Relaxed structures: SnGeSb4Te8

In SnGeSb4Te8, every Te atom was replaced by S or Se. Each began in the structure of SnGeSb4Te8, and the atoms and the lattice relaxed within its symmetry.

SnGeSb4Te8 (P2/m), relaxed in r2SCAN (VASP):
{"group": "P2/m", "cell": {"a": 7.458, "b": 4.387, "c": 13.413, "beta": 101.29}, "sites": [["Ge", "1e", 0.5, 0.5, 0], ["Sb", "2m", 0.1464, 0, 0.4267], ["Sb", "2n", 0.3464, 0.5, 0.5697], ["Sn", "1a", 0, 0, 0], ["Te", "2m", 0.3063, 0, 0.8728], ["Te", "2m", 0.4202, 0, 0.2992], ["Te", "2n", 0.0868, 0.5, 0.7063], ["Te", "2n", 0.2113, 0.5, 0.1299]]}

SnGeSb4Te8 (P2/m), relaxed in PBE (VASP):
{"group": "P2/m", "cell": {"a": 7.508, "b": 4.415, "c": 13.437, "beta": 101.35}, "sites": [["Ge", "1e", 0.5, 0.5, 0], ["Sb", "2m", 0.1445, 0, 0.4249], ["Sb", "2n", 0.3485, 0.5, 0.5719], ["Sn", "1a", 0, 0, 0], ["Te", "2m", 0.3037, 0, 0.8715], ["Te", "2m", 0.4265, 0, 0.2973], ["Te", "2n", 0.0801, 0.5, 0.7071], ["Te", "2n", 0.2157, 0.5, 0.1318]]}

SnGeSb4Te8 (P2/m), relaxed in revPBE (SIESTA):
{"group": "P2/m", "cell": {"a": 7.592, "b": 4.465, "c": 13.574, "beta": 101.41}, "sites": [["Ge", "1e", 0.5, 0.5, 0], ["Sb", "2m", 0.1449, 0, 0.4242], ["Sb", "2n", 0.3461, 0.5, 0.5713], ["Sn", "1a", 0, 0, 0], ["Te", "2m", 0.3041, 0, 0.872], ["Te", "2m", 0.4272, 0, 0.2978], ["Te", "2n", 0.0802, 0.5, 0.7086], ["Te", "2n", 0.2156, 0.5, 0.1317]]}

SnGeSb4Se8 (P2/m), unstable to distortion according to a learned potential, relaxed in PBE (VASP):
{"group": "P2/m", "cell": {"a": 7.149, "b": 4.108, "c": 12.572, "beta": 100.56}, "sites": [["Ge", "1e", 0.5, 0.5, 0], ["Sb", "2m", 0.1374, 0, 0.4109], ["Sb", "2n", 0.3426, 0.5, 0.5787], ["Se", "2m", 0.3099, 0, 0.8772], ["Se", "2m", 0.4151, 0, 0.299], ["Se", "2n", 0.1028, 0.5, 0.7179], ["Se", "2n", 0.2017, 0.5, 0.1253], ["Sn", "1a", 0, 0, 0]]}

SnGeSb4Se8 (P2/m), unstable to distortion according to a learned potential, relaxed in revPBE (SIESTA):
{"group": "P2/m", "cell": {"a": 7.28, "b": 4.174, "c": 12.675, "beta": 100.6}, "sites": [["Ge", "1e", 0.5, 0.5, 0], ["Sb", "2m", 0.1415, 0, 0.4125], ["Sb", "2n", 0.3413, 0.5, 0.5778], ["Se", "2m", 0.3101, 0, 0.8775], ["Se", "2m", 0.4135, 0, 0.2975], ["Se", "2n", 0.1023, 0.5, 0.7175], ["Se", "2n", 0.2015, 0.5, 0.1256], ["Sn", "1a", 0, 0, 0]]}
